Relaxed structures: BaAgAsTe3

Films of BaAgAsTe3 with (110) faces were cut to different thicknesses. Each has the bulk's composition, and bare surfaces. Indices refer to the conventional cell of the ordered crystal (P21/m). The in-plane lattice was held at the bulk's, and all atoms relaxed.

BaAgAsTe3 (P21/m), relaxed in PBEsol:
{"group": "P2_1/m", "cell": {"a": 8.6, "b": 4.383, "c": 9.843, "beta": 105.26}, "sites": [["Ag", "2e", 0.073, 0.75, 0.0914], ["As", "2e", 0.3274, 0.25, 0.3657], ["Ba", "2e", 0.2035, 0.75, 0.7721], ["Te", "2e", 0.1133, 0.75, 0.3881], ["Te", "2e", 0.2645, 0.25, 0.0475], ["Te", "2e", 0.4548, 0.25, 0.652]]}

BaAgAsTe3 (P21/m), relaxed in HSE06:
{"group": "P2_1/m", "cell": {"a": 8.782, "b": 4.427, "c": 10.055, "beta": 106.05}, "sites": [["Ag", "2e", 0.0772, 0.75, 0.093], ["As", "2e", 0.3249, 0.25, 0.3718], ["Ba", "2e", 0.2096, 0.75, 0.7727], ["Te", "2e", 0.1171, 0.75, 0.3896], ["Te", "2e", 0.2618, 0.25, 0.0427], ["Te", "2e", 0.4578, 0.25, 0.6467]]}

The (110) surface of BaAgAsTe3 (P21/m), 3.9 Å film, relaxed in r2SCAN:
12
Lattice="10.0459 -0.0529 0 -2.3589 9.6097 0 0 0 16.5136" pbc="T T F"
Te 4.108 4.233 5.934
Te 0.13 2.644 6.39
Ba 6.497 1.916 6.48
Te 3.469 0.181 6.645
As 2.702 2.676 7.344
Ag 0.861 0.091 7.687
Ag 9.174 1.949 8.827
As 4.974 8.973 9.17
Te 6.566 1.859 9.868
Ba 3.538 0.124 10.034
Te 7.546 9.005 10.124
Te 3.568 7.417 10.579

The (110) surface of BaAgAsTe3 (P21/m), 3.9 Å film, relaxed in PBEsol:
12
Lattice="9.8426 -0.0005 0 -2.2622 9.3841 0 0 0 16.5136" pbc="T T F"
Te 4.121 4.279 6.097
Ba 6.419 1.919 6.518
Te 0.158 2.706 6.532
Te 3.465 0.199 6.664
As 2.737 2.674 7.464
Ag 0.877 0.145 7.632
Ag 8.965 1.901 8.882
As 4.843 8.756 9.049
Te 6.378 1.847 9.85
Ba 3.424 0.127 9.996
Te 7.422 8.724 9.981
Te 3.46 7.151 10.416

The (110) surface of BaAgAsTe3 (P21/m), 7.8 Å film, relaxed in r2SCAN:
24
Lattice="10.0459 -0.0529 0 -2.3589 9.6097 0 0 0 20.389" pbc="T T F"
Te 3.881 1.406 6.798
Ba 7.613 0.674 6.933
Te 5.461 5.19 7.292
Ag 1.176 1.178 7.359
As 3.243 3.761 7.802
Te -0.489 3.302 7.88
Te 7.773 8.267 8.106
As 4.782 7.389 8.67
Te 2.152 6.635 9.239
Ag 9.393 0.799 9.906
Te 6.427 0.834 10.031
Ba 0.466 9.51 10.138
Ba 7.199 4.233 10.251
Te 3.597 3.3 10.358
Ag 0.631 3.334 10.483
Te 5.513 7.107 11.15
As 2.883 6.354 11.719
Te -0.108 5.476 12.283
Te 0.467 0.884 12.509
As 6.781 0.372 12.587
Ag 8.848 2.955 13.03
Te 2.204 8.553 13.097
Ba 2.411 3.459 13.456
Te 6.143 2.727 13.591

The (110) surface of BaAgAsTe3 (P21/m), 7.8 Å film, relaxed in PBEsol:
24
Lattice="9.8426 -0.0005 0 -2.2622 9.3841 0 0 0 20.389" pbc="T T F"
Ba 7.491 0.728 6.926
Te 3.852 1.323 6.929
Te 5.368 5.072 7.318
Ag 1.188 1.051 7.389
Te -0.357 3.222 7.935
As 3.126 3.706 7.891
Te 7.639 8.048 8.15
As 4.72 7.307 8.686
Te 2.117 6.454 9.22
Ag 9.168 0.855 9.844
Te 6.238 0.827 9.951
Ba 7.096 4.196 10.209
Ba 0.484 9.281 10.18
Te 3.604 3.265 10.438
Ag 0.674 3.238 10.545
Te 5.463 7.022 11.169
As 2.86 6.17 11.702
Te -0.059 5.428 12.239
As 6.716 0.386 12.498
Te 0.357 0.87 12.453
Ag 8.655 3.042 13
Te 2.213 8.404 13.071
Te 5.99 2.77 13.46
Ba 2.351 3.365 13.463

The (110) surface of BaAgAsTe3 (P21/m), 7.8 Å film, relaxed in HSE06:
24
Lattice="10.0533 -0.0609 0 -2.3686 9.5459 0 0 0 20.389" pbc="T T F"
Te 3.902 1.413 6.812
Ba 7.612 0.659 6.941
Ag 1.184 1.103 7.239
Te 5.448 5.152 7.322
As 3.241 3.749 7.816
Te -0.464 3.226 7.895
Te 7.733 8.177 8.119
As 4.738 7.346 8.659
Te 2.165 6.58 9.276
Ag 9.353 0.774 9.903
Te 6.396 0.81 10.034
Ba 0.427 9.454 10.134
Ba 7.233 4.188 10.255
Te 3.632 3.287 10.355
Ag 0.675 3.322 10.486
Te 5.494 7.062 11.113
As 2.921 6.296 11.73
Te -0.073 5.466 12.27
Te 0.438 0.931 12.494
As 6.787 0.347 12.572
Ag 8.844 2.994 13.15
Te 2.211 8.49 13.067
Ba 2.416 3.437 13.448
Te 6.125 2.684 13.577

The (110) surface of BaAgAsTe3 (P21/m), 11.6 Å film, relaxed in r2SCAN:
36
Lattice="10.0459 -0.0529 0 -2.3589 9.6097 0 0 0 24.2644" pbc="T T F"
Te 3.491 1.627 6.562
Ba 7.089 1.891 6.632
Ag 0.798 1.648 7.061
Te 5.661 4.997 7.396
Te 7.165 8.796 7.403
As 3.342 3.942 7.875
Te -0.46 3.841 8.091
As 4.824 8.033 8.942
Te 2.138 6.861 9.031
Ag 9.173 1.175 9.448
Ba 2.566 0.02 9.547
Te 6.223 0.806 9.741
Ba 7.148 4.174 10.41
Te 3.515 3.407 10.551
Ag 0.645 3.273 10.707
Te 5.444 7.117 11.412
As 2.621 6.233 11.524
Te 0.116 0.693 12.053
Te -0.149 5.586 12.211
As 7.392 -0.007 12.741
Te 2.21 8.719 12.852
Ag -0.678 3.006 13.557
Te 6.498 2.819 13.713
Ba 2.865 2.052 13.855
Te 3.79 5.42 14.524
Ba 7.447 6.206 14.718
Ag 0.84 5.051 14.817
Te 5.516 8.975 15.233
As 2.83 7.803 15.323
Te 0.427 2.438 16.173
As 6.671 2.284 16.39
Te 4.352 1.229 16.869
Te 0.489 7.04 16.861
Ag -0.831 4.631 17.204
Ba 2.923 4.335 17.633
Te 6.522 4.599 17.702

The (110) surface of BaAgAsTe3 (P21/m), 11.6 Å film, relaxed in PBEsol:
36
Lattice="9.8426 -0.0005 0 -2.2622 9.3841 0 0 0 24.2644" pbc="T T F"
Te 3.592 1.645 6.694
Ba 7.079 1.919 6.754
Ag 0.913 1.614 7.08
Te 7.115 8.664 7.373
Te 5.582 5.087 7.536
As 3.264 3.954 8.037
Te -0.266 3.794 8.181
As 4.831 7.696 8.953
Te 2.228 6.688 9.072
Ag 9.051 1.171 9.447
Ba 2.57 0.045 9.586
Te 6.175 0.827 9.825
Ba 7.123 4.125 10.439
Te 3.559 3.366 10.678
Ag 0.712 3.173 10.795
Te 5.407 6.93 11.509
As 2.733 6.012 11.654
Te 0.097 0.639 12.042
Te -0.097 5.5 12.222
As 7.11 0.127 12.61
Te 2.173 8.593 12.756
Ag -0.712 2.966 13.469
Te 6.284 2.773 13.587
Ba 2.719 2.014 13.825
Te 3.668 5.312 14.44
Ba 7.272 6.094 14.679
Ag 0.792 4.968 14.818
Te 5.352 8.835 15.192
As 2.749 7.827 15.311
Te 0.266 2.345 16.084
As 6.579 2.185 16.227
Te 4.261 1.052 16.728
Te 0.465 6.859 16.891
Ag -0.913 4.526 17.184
Ba 2.763 4.22 17.51
Te 6.251 4.494 17.571

The (110) surface of BaAgAsTe3 (P21/m), 11.6 Å film, relaxed in HSE06:
36
Lattice="10.0533 -0.0609 0 -2.3686 9.5459 0 0 0 24.2644" pbc="T T F"
Te 3.432 1.708 6.452
Ba 7.012 1.906 6.616
Ag 0.714 1.701 6.879
Te 7.061 8.786 7.322
Te 5.618 4.979 7.479
As 3.281 3.939 7.881
Te -0.538 3.831 8.093
As 4.734 7.941 8.923
Te 2.086 6.801 9.155
Ba 2.491 0.04 9.349
Ag 9.1 1.165 9.395
Te 6.135 0.759 9.688
Te 3.469 3.275 10.477
Ba 7.109 4.092 10.451
Ag 0.63 3.306 10.655
Te 5.419 7.07 11.361
As 2.454 6.246 11.671
Te 0.119 0.697 11.986
Te -0.157 5.539 12.278
As 5.192 9.475 12.593
Te 2.228 8.651 12.903
Ag -0.669 2.93 13.609
Ba 2.906 2.083 13.814
Te 6.547 2.9 13.788
Te 3.88 5.416 14.576
Ag 0.915 5.011 14.87
Ba 7.524 6.135 14.915
Te 5.56 8.92 15.11
As 2.913 7.78 15.342
Te 0.5 2.405 16.172
As 6.734 2.236 16.384
Te 4.398 1.196 16.786
Te 0.586 6.935 16.943
Ag -0.752 4.535 17.385
Ba 3.003 4.269 17.648
Te 6.583 4.467 17.812
